Relaxed structures: HoCuAs2

Films of HoCuAs2 with (100) faces were cut to different thicknesses. Each has the bulk's composition, and bare surfaces. The in-plane lattice was held at the bulk's, and all atoms relaxed.

HoCuAs2 (P4/nmm), spin-polarized, relaxed in PBEsol (our DFT code):
{"group": "P4/nmm", "origin": 2, "cell": {"a": 3.872, "c": 9.553}, "sites": [["As", "2b", 0.25, 0.75, 0.5], ["As", "2c", 0.25, 0.25, 0.1593], ["Cu", "2a", 0.25, 0.75, 0], ["Ho", "2c", 0.25, 0.25, 0.7387]]}

HoCuAs2 (P4/nmm), spin-polarized, relaxed in r2SCAN (VASP):
{"group": "P4/nmm", "origin": 2, "cell": {"a": 3.882, "c": 9.818}, "sites": [["As", "2b", 0.25, 0.75, 0.5], ["As", "2c", 0.25, 0.25, 0.1583], ["Cu", "2a", 0.25, 0.75, 0], ["Ho", "2c", 0.25, 0.25, 0.7365]]}

The (100) surface of HoCuAs2 (P4/nmm), 3.9 Å film, spin-polarized, relaxed in PBEsol (our DFT code):
8
Lattice="3.872 0 0 0 9.5532 0 0 0 14.936" pbc="T T F"
As 0 0.499 5.76
As 1.936 5.196 6.745
Cu 1.936 9.113 6.759
Ho 1.936 2.372 6.901
Ho 0 7.181 8.035
Cu 0 0.44 8.177
As 0 4.357 8.191
As 1.936 9.055 9.176
